Relaxed structures: Ga8P5As3

In Ga8P5As3, one Ga atom in 24 (site 2 of 8) was replaced by Al, Zn or Ge. All runs used one cell of 48 atoms, in which the atoms and the lattice relaxed.

Ga8P5As3 (P3m1), relaxed in r2SCAN+D3(BJ):
{"group": "P3m1", "cell": {"a": 3.879, "c": 25.609}, "sites": [["As", "1c", "2/3", "1/3", 0.3416], ["As", "1c", "2/3", "1/3", 0.5932], ["As", "1c", "2/3", "1/3", 0.8448], ["Ga", "1b", "1/3", "2/3", 0.1238], ["Ga", "1b", "1/3", "2/3", 0.3757], ["Ga", "1b", "1/3", "2/3", 0.6273], ["Ga", "1b", "1/3", "2/3", 0.879], ["Ga", "1c", "2/3", "1/3", 0.0012], ["Ga", "1c", "2/3", "1/3", 0.2462], ["Ga", "1c", "2/3", "1/3", 0.4978], ["Ga", "1c", "2/3", "1/3", 0.7494], ["P", "1b", "1/3", "2/3", 0.2161], ["P", "1b", "1/3", "2/3", 0.4678], ["P", "1b", "1/3", "2/3", 0.7194], ["P", "1b", "1/3", "2/3", 0.971], ["P", "1c", "2/3", "1/3", 0.0935]]}

Al substituting for Ga (site 2 of 8) in Ga8P5As3 (P3m1), 1 in 24, relaxed in r2SCAN:
{"group": "P31m", "cell": {"a": 6.753, "c": 25.727}, "sites": [["Al", "1a", 0, 0, 0.001], ["As", "1a", 0, 0, 0.3417], ["As", "1a", 0, 0, 0.5933], ["As", "1a", 0, 0, 0.8449], ["As", "2b", "1/3", "2/3", 0.3417], ["As", "2b", "1/3", "2/3", 0.5933], ["As", "2b", "1/3", "2/3", 0.8448], ["Ga", "1a", 0, 0, 0.2462], ["Ga", "1a", 0, 0, 0.4978], ["Ga", "1a", 0, 0, 0.7494], ["Ga", "2b", "1/3", "2/3", 0.0012], ["Ga", "2b", "1/3", "2/3", 0.2463], ["Ga", "2b", "1/3", "2/3", 0.4978], ["Ga", "2b", "1/3", "2/3", 0.7494], ["Ga", "3c", 0, 0.3333, 0.3757], ["Ga", "3c", 0, 0.3333, 0.1239], ["Ga", "3c", 0, 0.3333, 0.6273], ["Ga", "3c", 0, 0.3337, 0.8789], ["P", "1a", 0, 0, 0.0934], ["P", "2b", "1/3", "2/3", 0.0936], ["P", "3c", 0, 0.3333, 0.7194], ["P", "3c", 0, 0.3333, 0.4678], ["P", "3c", 0, 0.3334, 0.2162], ["P", "3c", 0, 0.3339, 0.9709]]}

Al substituting for Ga (site 2 of 8) in Ga8P5As3 (P3m1), 1 in 24, relaxed in PBEsol:
{"group": "P31m", "cell": {"a": 6.74, "c": 25.663}, "sites": [["Al", "1a", 0, 0, 0.001], ["As", "1a", 0, 0, 0.3415], ["As", "1a", 0, 0, 0.5932], ["As", "1a", 0, 0, 0.845], ["As", "2b", "1/3", "2/3", 0.3416], ["As", "2b", "1/3", "2/3", 0.5932], ["As", "2b", "1/3", "2/3", 0.8448], ["Ga", "1a", 0, 0, 0.246], ["Ga", "1a", 0, 0, 0.4977], ["Ga", "1a", 0, 0, 0.7494], ["Ga", "2b", "1/3", "2/3", 0.0013], ["Ga", "2b", "1/3", "2/3", 0.2461], ["Ga", "2b", "1/3", "2/3", 0.4977], ["Ga", "2b", "1/3", "2/3", 0.7493], ["Ga", "3c", 0, 0.6662, 0.8791], ["Ga", "3c", 0, 0.6667, 0.1238], ["Ga", "3c", 0, 0.6667, 0.6274], ["Ga", "3c", 0, 0.6667, 0.3757], ["P", "1a", 0, 0, 0.0936], ["P", "2b", "1/3", "2/3", 0.0936], ["P", "3c", 0, 0.6656, 0.9711], ["P", "3c", 0, 0.6666, 0.2161], ["P", "3c", 0, 0.6667, 0.4678], ["P", "3c", 0, 0.6667, 0.7195]]}

Al substituting for Ga (site 2 of 8) in Ga8P5As3 (P3m1), 1 in 24, relaxed in r2SCAN+D3(BJ):
{"group": "P31m", "cell": {"a": 6.721, "c": 25.611}, "sites": [["Al", "1a", 0, 0, 0.999], ["As", "1a", 0, 0, 0.1551], ["As", "1a", 0, 0, 0.4068], ["As", "1a", 0, 0, 0.6584], ["As", "2b", "1/3", "2/3", 0.1552], ["As", "2b", "1/3", "2/3", 0.4068], ["As", "2b", "1/3", "2/3", 0.6583], ["Ga", "1a", 0, 0, 0.2506], ["Ga", "1a", 0, 0, 0.5022], ["Ga", "1a", 0, 0, 0.7538], ["Ga", "2b", "1/3", "2/3", 0.2507], ["Ga", "2b", "1/3", "2/3", 0.5022], ["Ga", "2b", "1/3", "2/3", 0.7538], ["Ga", "2b", "1/3", "2/3", 0.9987], ["Ga", "3c", 0, 0.6663, 0.1211], ["Ga", "3c", 0, 0.6667, 0.3727], ["Ga", "3c", 0, 0.6667, 0.8761], ["Ga", "3c", 0, 0.6667, 0.6243], ["P", "1a", 0, 0, 0.9065], ["P", "2b", "1/3", "2/3", 0.9064], ["P", "3c", 0, 0.666, 0.0291], ["P", "3c", 0, 0.6666, 0.7838], ["P", "3c", 0, 0.6667, 0.5322], ["P", "3c", 0, 0.6667, 0.2806]]}

Zn substituting for Ga (site 2 of 8) in Ga8P5As3 (P3m1), 1 in 24, relaxed in r2SCAN:
{"group": "P31m", "cell": {"a": 6.738, "c": 25.784}, "sites": [["As", "1a", 0, 0, 0.1547], ["As", "1a", 0, 0, 0.4069], ["As", "1a", 0, 0, 0.6589], ["As", "2b", "1/3", "2/3", 0.1557], ["As", "2b", "1/3", "2/3", 0.4068], ["As", "2b", "1/3", "2/3", 0.6586], ["Ga", "1a", 0, 0, 0.2497], ["Ga", "1a", 0, 0, 0.502], ["Ga", "1a", 0, 0, 0.7548], ["Ga", "2b", "1/3", "2/3", 0.2505], ["Ga", "2b", "1/3", "2/3", 0.502], ["Ga", "2b", "1/3", "2/3", 0.7543], ["Ga", "2b", "1/3", "2/3", 0.9995], ["Ga", "3c", 0, 0.6648, 0.1191], ["Ga", "3c", 0, 0.6669, 0.3723], ["Ga", "3c", 0, 0.6669, 0.624], ["Ga", "3c", 0, 0.6693, 0.8769], ["P", "1a", 0, 0, 0.907], ["P", "2b", "1/3", "2/3", 0.907], ["P", "3c", 0, 0.6659, 0.7841], ["P", "3c", 0, 0.6667, 0.0289], ["P", "3c", 0, 0.6667, 0.5322], ["P", "3c", 0, 0.6671, 0.2807], ["Zn", "1a", 0, 0, 0.9984]]}

Zn substituting for Ga (site 2 of 8) in Ga8P5As3 (P3m1), 1 in 24, relaxed in PBEsol:
{"group": "P31m", "cell": {"a": 6.721, "c": 25.72}, "sites": [["As", "1a", 0, 0, 0.3408], ["As", "1a", 0, 0, 0.593], ["As", "1a", 0, 0, 0.8454], ["As", "2b", "1/3", "2/3", 0.3412], ["As", "2b", "1/3", "2/3", 0.5931], ["As", "2b", "1/3", "2/3", 0.8445], ["Ga", "1a", 0, 0, 0.2449], ["Ga", "1a", 0, 0, 0.4979], ["Ga", "1a", 0, 0, 0.7504], ["Ga", "2b", "1/3", "2/3", 0.0005], ["Ga", "2b", "1/3", "2/3", 0.2454], ["Ga", "2b", "1/3", "2/3", 0.4979], ["Ga", "2b", "1/3", "2/3", 0.7496], ["Ga", "3c", 0, 0.6648, 0.8813], ["Ga", "3c", 0, 0.6669, 0.6279], ["Ga", "3c", 0, 0.667, 0.376], ["Ga", "3c", 0, 0.6694, 0.1229], ["P", "1a", 0, 0, 0.0927], ["P", "2b", "1/3", "2/3", 0.0929], ["P", "3c", 0, 0.6659, 0.2156], ["P", "3c", 0, 0.6667, 0.4678], ["P", "3c", 0, 0.6671, 0.7194], ["P", "3c", 0, 0.668, 0.9715], ["Zn", "1a", 0, 0, 0.0016]]}

Zn substituting for Ga (site 2 of 8) in Ga8P5As3 (P3m1), 1 in 24, relaxed in r2SCAN+D3(BJ):
{"group": "P31m", "cell": {"a": 6.705, "c": 25.667}, "sites": [["As", "1a", 0, 0, 0.1547], ["As", "1a", 0, 0, 0.4069], ["As", "1a", 0, 0, 0.659], ["As", "2b", "1/3", "2/3", 0.1557], ["As", "2b", "1/3", "2/3", 0.4069], ["As", "2b", "1/3", "2/3", 0.6587], ["Ga", "1a", 0, 0, 0.2497], ["Ga", "1a", 0, 0, 0.502], ["Ga", "1a", 0, 0, 0.7549], ["Ga", "2b", "1/3", "2/3", 0.2505], ["Ga", "2b", "1/3", "2/3", 0.502], ["Ga", "2b", "1/3", "2/3", 0.7543], ["Ga", "2b", "1/3", "2/3", 0.9995], ["Ga", "3c", 0, 0.6648, 0.1191], ["Ga", "3c", 0, 0.6669, 0.3722], ["Ga", "3c", 0, 0.6669, 0.624], ["Ga", "3c", 0, 0.6693, 0.8769], ["P", "1a", 0, 0, 0.9071], ["P", "2b", "1/3", "2/3", 0.907], ["P", "3c", 0, 0.6659, 0.7841], ["P", "3c", 0, 0.6667, 0.5322], ["P", "3c", 0, 0.6669, 0.0289], ["P", "3c", 0, 0.6671, 0.2807], ["Zn", "1a", 0, 0, 0.9984]]}

Ge substituting for Ga (site 2 of 8) in Ga8P5As3 (P3m1), 1 in 24, spin-polarized, relaxed in r2SCAN:
{"group": "P31m", "cell": {"a": 6.77, "c": 25.661}, "sites": [["As", "1a", 0, 0, 0.3416], ["As", "1a", 0, 0, 0.5934], ["As", "1a", 0, 0, 0.8462], ["As", "2b", "1/3", "2/3", 0.3414], ["As", "2b", "1/3", "2/3", 0.5935], ["As", "2b", "1/3", "2/3", 0.8453], ["Ga", "1a", 0, 0, 0.2459], ["Ga", "1a", 0, 0, 0.4977], ["Ga", "1a", 0, 0, 0.7502], ["Ga", "2b", "1/3", "2/3", 0.002], ["Ga", "2b", "1/3", "2/3", 0.2456], ["Ga", "2b", "1/3", "2/3", 0.4978], ["Ga", "2b", "1/3", "2/3", 0.7496], ["Ga", "3c", 0, 0.6651, 0.8791], ["Ga", "3c", 0, 0.6658, 0.1232], ["Ga", "3c", 0, 0.6665, 0.3754], ["Ga", "3c", 0, 0.6669, 0.6274], ["Ge", "1a", 0, 0, 0.9991], ["P", "1a", 0, 0, 0.0931], ["P", "2b", "1/3", "2/3", 0.0937], ["P", "3c", 0, 0.6575, 0.9712], ["P", "3c", 0, 0.6666, 0.4678], ["P", "3c", 0, 0.667, 0.7198], ["P", "3c", 0, 0.6673, 0.2158]]}

Ge substituting for Ga (site 2 of 8) in Ga8P5As3 (P3m1), 1 in 24, spin-polarized, relaxed in PBEsol:
{"group": "P31m", "cell": {"a": 6.755, "c": 25.586}, "sites": [["As", "1a", 0, 0, 0.1538], ["As", "1a", 0, 0, 0.4066], ["As", "1a", 0, 0, 0.6585], ["As", "2b", "1/3", "2/3", 0.1546], ["As", "2b", "1/3", "2/3", 0.4065], ["As", "2b", "1/3", "2/3", 0.6588], ["Ga", "1a", 0, 0, 0.2499], ["Ga", "1a", 0, 0, 0.5025], ["Ga", "1a", 0, 0, 0.7543], ["Ga", "2b", "1/3", "2/3", 0.2504], ["Ga", "2b", "1/3", "2/3", 0.5024], ["Ga", "2b", "1/3", "2/3", 0.7547], ["Ga", "2b", "1/3", "2/3", 0.9978], ["Ga", "3c", 0, 0.6653, 0.1207], ["Ga", "3c", 0, 0.6659, 0.877], ["Ga", "3c", 0, 0.6664, 0.6246], ["Ga", "3c", 0, 0.6669, 0.3725], ["Ge", "1a", 0, 0, 0.0008], ["P", "1a", 0, 0, 0.9069], ["P", "2b", "1/3", "2/3", 0.9061], ["P", "3c", 0, 0.6584, 0.0285], ["P", "3c", 0, 0.6665, 0.5323], ["P", "3c", 0, 0.667, 0.2801], ["P", "3c", 0, 0.6674, 0.7844]]}

Ge substituting for Ga (site 2 of 8) in Ga8P5As3 (P3m1), 1 in 24, spin-polarized, relaxed in r2SCAN+D3(BJ):
{"group": "P31m", "cell": {"a": 6.738, "c": 25.536}, "sites": [["As", "1a", 0, 0, 0.1538], ["As", "1a", 0, 0, 0.4066], ["As", "1a", 0, 0, 0.6584], ["As", "2b", "1/3", "2/3", 0.1547], ["As", "2b", "1/3", "2/3", 0.4065], ["As", "2b", "1/3", "2/3", 0.6587], ["Ga", "1a", 0, 0, 0.2498], ["Ga", "1a", 0, 0, 0.5024], ["Ga", "1a", 0, 0, 0.7541], ["Ga", "2b", "1/3", "2/3", 0.2504], ["Ga", "2b", "1/3", "2/3", 0.5022], ["Ga", "2b", "1/3", "2/3", 0.7545], ["Ga", "2b", "1/3", "2/3", 0.9979], ["Ga", "3c", 0, 0.6652, 0.1208], ["Ga", "3c", 0, 0.6659, 0.8769], ["Ga", "3c", 0, 0.6665, 0.6246], ["Ga", "3c", 0, 0.6669, 0.3725], ["Ge", "1a", 0, 0, 0.0009], ["P", "1a", 0, 0, 0.907], ["P", "2b", "1/3", "2/3", 0.9062], ["P", "3c", 0, 0.6581, 0.0287], ["P", "3c", 0, 0.6665, 0.5322], ["P", "3c", 0, 0.667, 0.2801], ["P", "3c", 0, 0.6674, 0.7843]]}
